Computed properties of KCdSbI5Br (P1)

This crystal was modelled from KCdSbCl6 (P312) by replacing 16.7% of the Cl by Br in an ordered pattern, then replacing Cl by I.

Method
PBEsol: plane-wave DFT (our DFT code), gave the structure
HSE06: hybrid DFT (VASP), relaxed for itself
PET-MAD-S 1.6+D3(BJ): machine-learned potential, relaxed for itself

Computing times, on virtual CPUs of a shared AMD EPYC server
Method | k-points | One run
PBEsol (our DFT code) | 4×4×4 | 2.2 min on 1 CPU
r2SCAN (our DFT code) | 4×4×4 | 2.8 min on 1 CPU
HSE06 (VASP) | 3×3×3 | not given
HISS (our DFT code) | 3×3×3 | 3.3 min on 2 CPUs
PET-MAD-S 1.6+D3(BJ) | n/a | under 1 s on 1 CPU
One run is the wall time to compute the 9-atom cell from scratch, at fixed geometry with those k-points, plus any analysis of its bands, orbitals and charges, which differs between methods. Semilocal runs correct the energies, forces and stresses of HSE06 (VASP) and HISS (our DFT code) for a coarse k-mesh, and a single run's time leaves them out.

Spin-orbit coupling is left out of the properties listed below, though the crystal holds I and Sb. The formation energy's elemental references include the Br2 molecule and the I2 molecule. The HSE06 k-mesh is coarse, which can put its gap about 0.05 eV off.

Structure
The crystal is triclinic (P1). Its primitive cell in POSCAR format:
KCdSbI5Br
1.0
-3.6677 6.5461 0.1026
-3.8379 -6.6445 -0.2085
0.1081 0.1856 7.5027
Br I K Cd Sb
1 5 1 1 1
Direct
0.0042 0.3807 0.2837
0.6134 0.6004 0.255
0.3784 0.975 0.2537
0.6528 0.0072 0.7202
0.3422 0.3583 0.7185
0.0056 0.6574 0.7312
0.0012 0.0249 0.0395
0.3347 0.6655 0.5015
0.6674 0.3305 0.4966

Stability
At 0 K, PBEsol finds a vibration that is very soft or unstable.

Properties
Property | PBEsol | HSE06 | PET-MAD-S 1.6+D3(BJ)
Band gap (eV) | 2.34 | 3.14 | n/a
Formation energy (eV/atom) | −0.891 | −0.873 | −1.057
Volume per atom (Å³) | 41.23 | 44.03 | 40.75
Bulk modulus (GPa) | 10 | n/a | 12
Harmonic-mean electron mass (m_e) | 0.847 | n/a | n/a
Mean electronic permittivity | 4.80 | n/a | n/a

In PBEsol the gap is indirect; the valence edge is mainly I p; the conduction edge is mainly Sb p and I p.